Crystal record: KLiTi4O8 (F-43m)

The starting structure is that of LiTi2O4 (Fd-3m), with half of the Li replaced by K in one ordered arrangement.

Method
VASP relaxed the cell in PBE, with PBE PAW potentials (Li_sv, O, K_sv, Ti_sv), a 520 eV cutoff, Gaussian smearing of 0.1 eV. A copy was also relaxed with the machine-learned potential MACE-MPA-0.

Computing times, on virtual CPUs of a shared server
Method | k-points | One run
PBE (VASP) | 6×6×6 | 3 min on 1 CPU
r2SCAN (VASP) | 6×6×6 | 4.1 min on 2 CPUs
MACE-MPA-0 | n/a | under 1 s on 1 CPU
One run is the wall time to compute the 14-atom cell from scratch, at fixed geometry with those k-points, plus any analysis of its bands, orbitals and charges, which differs between methods.

The density of states is a broadened average over interpolated bands, and can be 20% or more from the value at the Fermi level itself.

Structure
The crystal is cubic (F-43m). Its primitive cell in POSCAR format:
KLiTi4O8
1.0
4.3899 0 4.3899
0 -4.3899 4.3899
4.3899 -4.3899 0
Li O K Ti
1 8 1 4
Direct
0 0 0
0.3993 0.8022 0.3993
0.8598 0.8598 0.8598
0.8598 0.4207 0.8598
0.8022 0.3993 0.3993
0.3993 0.3993 0.3993
0.8598 0.8598 0.4207
0.4207 0.8598 0.8598
0.3993 0.3993 0.8022
0.25 0.25 0.25
0.6247 0.6247 0.6247
0.126 0.6247 0.6247
0.6247 0.6247 0.126
0.6247 0.126 0.6247

Properties
Property | PBE | MACE-MPA-0
Formation energy (eV/atom) | −2.693 | −2.816
Volume per atom (Å³) | 12.09 | 12.11
Bulk modulus (GPa) | n/a | 129
Density of states within 0.4 eV of E_F (states/eV per atom) | 0.37 | n/a

It has no band gap in PBE, and the states at the Fermi level are mainly Ti d.

Stability
At 0 K, MACE-MPA-0 finds no imaginary vibration at the zone centre.